Crystal record: Mg3Sr3As4P2 (P-62m)

Mg3Sr3As4P2 was modelled from Ba3Sr3As4P2 (P-62m) by replacing Ba by Mg.

Method
Structure relaxed by r2SCAN in our DFT code. Also run on that structure: TASK (VASP). Relaxed separately: PBEsol (our DFT code) and the machine-learned potential MACE-MPA-0.

Computing times, on virtual CPUs of a shared AMD EPYC server
Method | k-points | One run
r2SCAN (our DFT code) | 5×5×5 | 88 s on 1 CPU
r2SCAN (VASP) | 5×5×5 | not given
PBEsol (our DFT code) | 5×5×5 | 47 s on 1 CPU
TASK (VASP) | 5×5×5 | not given
HISS (our DFT code) | 5×5×5 | 1.9 min on 6 CPUs
MACE-MPA-0 | n/a | under 1 s on 1 CPU
One run is the wall time to compute the 12-atom cell from scratch, at fixed geometry with those k-points, plus any analysis of its bands, orbitals and charges, which differs between methods.

A machine-learned potential finds that this structure, once disturbed, distorts and gains at least 25 meV per atom. The formation energy's elemental references include orthorhombic P. TASK is a meta-GGA for band gaps, whose exchange depends strongly on the kinetic energy density, with LDA correlation. The density of states is a broadened average over interpolated bands, and can be 20% or more from the value at the Fermi level itself.

Structure
The crystal is hexagonal (P-62m). Its primitive cell in extended XYZ format, in Å:
12
Lattice="7.5756 0 0 -3.7878 6.5607 0 0 0 6.0366" pbc="T T T"
P 0 0 1.146
P 0 0 4.89
As 0 4.374 1.265
As 0 4.374 4.772
As 3.788 2.187 1.265
As 3.788 2.187 4.772
Sr 5.135 0 3.018
Sr 1.22 2.113 3.018
Sr -2.568 4.447 3.018
Mg 2.496 0 0
Mg 2.54 4.399 0
Mg -1.248 2.162 0

Properties
Property | r2SCAN | PBEsol | MACE-MPA-0 | TASK
Formation energy (eV/atom) | −0.905 | −0.741 | −0.759 | n/a
Volume per atom (Å³) | 25.00 | 24.35 | 25.05 | n/a
Density of states within 0.4 eV of E_F (states/eV per atom) | 0.15 | 0.24 | n/a | 0.06
Highest phonon at Γ (cm⁻¹) | n/a | 395 | 336 | n/a

It has no band gap in r2SCAN. With 6×6×7 k-points in place of 5×5×5, r2SCAN gives a density of states within 0.4 eV of E_F of 0.18 states/eV per atom.

Stability
At 0 K, PBEsol finds it unstable against strain.